Computed properties of Ni6Co2CuIn6 (R-3)

This crystal was modelled from Ni2CuIn2 (P-3m1; itself made from Ni2In3 by substitution) by replacing 66.7% of the Cu by Co in an ordered pattern.

Method
We optimised the atoms and lattice with plane-wave r2SCAN in VASP, keeping the symmetry. We then ran SOGGA11 (VASP) on the result. For comparison we relaxed it with PBEsol (Quantum ESPRESSO) and the machine-learned potential PET-OMat-S.

Computing times, on virtual CPUs of a shared Intel Xeon server
Method | k-points | One run
r2SCAN (VASP) | 6×6×6 | not given
PBEsol (Quantum ESPRESSO) | 6×6×6 | 9.5 min on 16 CPUs
SOGGA11 (VASP) | 6×6×6 | not given
PET-OMat-S | n/a | under 1 s on 1 CPU
PBEsol+DMFT (w2dynamics) | 6×6×6 | not given
One run is the wall time to compute the 15-atom cell from scratch, at fixed geometry with those k-points, plus any analysis of its bands, orbitals and charges, which differs between methods. DMFT's k-points and times are for primitive cells, which can have fewer atoms, and one run covers its bands and all the iterations of its loop.

r2SCAN tends to overstate a metal's moments. SOGGA11 is a GGA of the Minnesota family, which keeps the gradient expansion to second order and was otherwise fitted to molecules. The density of states is a broadened average over interpolated bands, and can be 20% or more from the value at the Fermi level itself. The spins were started parallel, and another order may lie lower.

Structure
data_Ni6Co2CuIn6
_symmetry_space_group_name_H-M 'R-3'
_symmetry_Int_Tables_number 148
_cell_length_a 7.158
_cell_length_b 7.158
_cell_length_c 16.052
_cell_angle_alpha 90
_cell_angle_beta 90
_cell_angle_gamma 120
loop_
_atom_site_label
_atom_site_fract_x
_atom_site_fract_y
_atom_site_fract_z
Ni1 0.3419 0.0014 0.0453
Co1 0 0 0.3336
Cu1 0 0 0
In1 0.343 0.0066 0.2195

Stability
At 0 K, PET-OMat-S finds no imaginary vibration at the zone centre. Its r2SCAN energy of mixing from Ni2CuIn2 and Ni2CoIn2 in the P-3m1 structure is −3 meV/atom.

Properties
Property | r2SCAN | PBEsol | PET-OMat-S | SOGGA11
Formation energy (eV/atom) | −0.044 | 0.031 | 0.028 | n/a
Spin moment per atom (μB) | 0.35 | 0.31 | n/a | 0.30
Volume per atom (Å³) | 15.83 | 15.37 | 16.14 | n/a
Bulk modulus (GPa) | n/a | n/a | 107 | n/a
Density of states within 0.4 eV of E_F (states/eV per atom) | 0.58 | 0.90 | n/a | 0.95

It has no band gap in r2SCAN. Dynamical mean-field theory (PBEsol+DMFT in w2dynamics; U = 7.3 eV and J = 0.88 eV on Co d; U = 8.5 eV and J = 0.93 eV on Ni d) describes the paramagnet at 600 K. Such results depend on U and J. The paramagnet is a metal whose carriers scatter off the localised d electrons of Co, so no mass enhancement is given. It has unscreened d moments of up to 1.8 μB.